Relaxed structures: Fe6CoGe

In Fe6CoGe, a fraction x of the Fe atoms was replaced by Mn. Every composition used one cell of 16 atoms with 12 of these sites, and the atoms and the lattice relaxed.

Fe6CoGe (C2/m), spin-polarized, relaxed in r2SCAN:
{"group": "C2/m", "cell": {"a": 7.022, "b": 4.053, "c": 7.056, "beta": 109.49}, "sites": [["Co", "2a", 0, 0, 0], ["Fe", "4i", 0.1215, 0, 0.3644], ["Fe", "4i", 0.1278, 0.5, 0.8836], ["Fe", "4i", 0.2477, 0, 0.7432], ["Ge", "2d", 0, 0.5, 0.5]]}

Fe6CoGe (C2/m), spin-polarized, relaxed in PBEsol:
{"group": "C2/m", "cell": {"a": 6.883, "b": 3.971, "c": 6.926, "beta": 109.41}, "sites": [["Co", "2a", 0, 0, 0], ["Fe", "4i", 0.1228, 0, 0.3684], ["Fe", "4i", 0.1271, 0.5, 0.8812], ["Fe", "4i", 0.2498, 0, 0.7496], ["Ge", "2d", 0, 0.5, 0.5]]}

Mn5Fe7Co2Ge2 (Pm), spin-polarized, relaxed in PBEsol:
{"group": "Pm", "cell": {"a": 6.932, "b": 4.001, "c": 6.942, "beta": 109.45}, "sites": [["Co", "1a", 0.9997, 0, 0.9978], ["Co", "1b", 0.4989, 0.5, 0.9984], ["Fe", "1a", 0.1224, 0, 0.3658], ["Fe", "1a", 0.2487, 0, 0.7477], ["Fe", "1a", 0.6276, 0, 0.8832], ["Fe", "1a", 0.7527, 0, 0.2521], ["Fe", "1b", 0.1275, 0.5, 0.8825], ["Fe", "1b", 0.2485, 0.5, 0.2516], ["Fe", "1b", 0.75, 0.5, 0.7488], ["Ge", "1a", 0.4994, 0, 0.5013], ["Ge", "1b", 0.0013, 0.5, 0.5006], ["Mn", "1a", 0.3744, 0, 0.1208], ["Mn", "1a", 0.877, 0, 0.632], ["Mn", "1b", 0.3781, 0.5, 0.6331], ["Mn", "1b", 0.6215, 0.5, 0.3647], ["Mn", "1b", 0.8723, 0.5, 0.1196]]}

Mn9Fe3Co2Ge2 (Pm), spin-polarized, relaxed in PBEsol (doubtful):
{"group": "Pm", "cell": {"a": 6.843, "b": 3.948, "c": 6.935, "beta": 109.2}, "sites": [["Co", "1a", 0.9991, 0, 0.9971], ["Co", "1b", 0.4995, 0.5, 0.9991], ["Fe", "1a", 0.2489, 0, 0.7502], ["Fe", "1a", 0.75, 0, 0.2498], ["Fe", "1b", 0.7511, 0.5, 0.7501], ["Ge", "1a", 0.4996, 0, 0.5], ["Ge", "1b", 0.0009, 0.5, 0.5004], ["Mn", "1a", 0.1236, 0, 0.3675], ["Mn", "1a", 0.374, 0, 0.1195], ["Mn", "1a", 0.6267, 0, 0.8785], ["Mn", "1a", 0.876, 0, 0.6279], ["Mn", "1b", 0.1261, 0.5, 0.8795], ["Mn", "1b", 0.2517, 0.5, 0.256], ["Mn", "1b", 0.3788, 0.5, 0.635], ["Mn", "1b", 0.6218, 0.5, 0.3687], ["Mn", "1b", 0.8724, 0.5, 0.1205]]}

Mn6CoGe (C2/m), spin-polarized, relaxed in r2SCAN (doubtful):
{"group": "C2/m", "cell": {"a": 7.173, "b": 4.143, "c": 7.181, "beta": 109.41}, "sites": [["Co", "2a", 0, 0, 0], ["Ge", "2d", 0, 0.5, 0.5], ["Mn", "4i", 0.1206, 0, 0.3621], ["Mn", "4i", 0.1286, 0.5, 0.8855], ["Mn", "4i", 0.2484, 0, 0.745]]}

Mn6CoGe (C2/m), spin-polarized, relaxed in PBEsol:
{"group": "C2/m", "cell": {"a": 6.832, "b": 3.942, "c": 6.948, "beta": 109.18}, "sites": [["Co", "2a", 0, 0, 0], ["Ge", "2d", 0, 0.5, 0.5], ["Mn", "4i", 0.1222, 0, 0.3669], ["Mn", "4i", 0.127, 0.5, 0.8807], ["Mn", "4i", 0.2485, 0, 0.7454]]}
